Computed properties of Ca4S3O (Pm-3m)

Ca4S3O was modelled from CaS (Fm-3m) by replacing 25% of the S by O in an ordered pattern.

Quantum ESPRESSO relaxed the cell in PBEsol, with GBRV 1.5 ultrasoft PBEsol pseudopotentials, cutoffs of 40 Ry for the orbitals and 320 Ry for the density, and Gaussian smearing of 0.02 eV. That geometry also served for the hybrid HSE06+D3(BJ) (VASP) and r2SCAN+D3(BJ) (GPAW). A copy was also relaxed with the machine-learned potential PET-OMAD-S.

Computing times, on virtual CPUs of a shared server
Method | k-points | One run
PBEsol (Quantum ESPRESSO) | 5×5×5 | 2.6 min on 1 CPU
r2SCAN+D3(BJ) (GPAW) | 5×5×5 | not given
HSE06+D3(BJ) (VASP) | 3×3×3 | not given
PET-OMAD-S | n/a | 1 s on 1 CPU
One run is the wall time to compute the 8-atom cell from scratch, at fixed geometry with those k-points, plus any analysis of its bands, orbitals and charges, which differs between methods.

A machine-learned potential finds that this structure, once disturbed, distorts and gains at least 64 meV per atom. The formation energy's elemental references include the S8 molecule.

The crystal is cubic (Pm-3m). Its primitive cell in extended XYZ format, in Å:
8
Lattice="-5.4724 0 0 0 0 5.4724 0 5.4724 0" pbc="T T T"
O -2.736 2.736 2.736
S -2.736 0 0
S 0 0 2.736
S 0 2.736 0
Ca 0 0 0
Ca 0 2.736 2.736
Ca -2.736 2.736 0
Ca -2.736 0 2.736

Property | Method and value
Band gap (eV) | PBEsol gives 2.12, HSE06+D3(BJ) gives 3.41, r2SCAN+D3(BJ) gives 2.66
Formation energy (eV/atom) | PBEsol gives −2.257
Volume per atom (Å³) | PBEsol gives 20.49, PET-OMAD-S gives 20.46
Bulk modulus (GPa) | PBEsol gives 67, PET-OMAD-S gives 67
Harmonic-mean electron mass (m_e) | PBEsol gives 0.412
Harmonic-mean hole mass (m_e) | PBEsol gives 0.68
Shear modulus (GPa) | PBEsol gives 47, PET-OMAD-S gives 46

In PBEsol the gap is direct in this ordered cell; the valence edge is mainly O p and S p; the conduction edge is mainly Ca d.

At 0 K, PBEsol finds it unstable, with imaginary vibration at the zone centre (down to 187i cm⁻¹).